Relaxed structures: B2CSe

In B2CSe, one Se atom in 7 was replaced by P or Br. All runs used one cell of 28 atoms, in which the atoms and the lattice relaxed.

P substituting for Se in B2CSe (R3m), 1 in 7, spin-polarized, relaxed in PBE (GPAW) (doubtful):
{"group": "R3", "cell": {"a": 7.768, "c": 19.782}, "sites": [["B", "3a", 0, 0, 0.39], ["B", "3a", 0, 0, 0.8125], ["B", "9b", 0.0451, 0.2272, 0.0576], ["B", "9b", 0.0467, 0.2383, 0.4792], ["B", "9b", 0.1432, 0.7142, 0.8129], ["B", "9b", 0.1438, 0.7158, 0.3898], ["C", "3a", 0, 0, 0.4717], ["C", "9b", 0.0476, 0.2388, 0.1401], ["C", "9b", 0.1429, 0.7143, 0.4716], ["P", "3a", 0, 0, 0.0062], ["Se", "9b", 0.0497, 0.2415, 0.6692], ["Se", "9b", 0.1435, 0.7182, 0.0028]]}
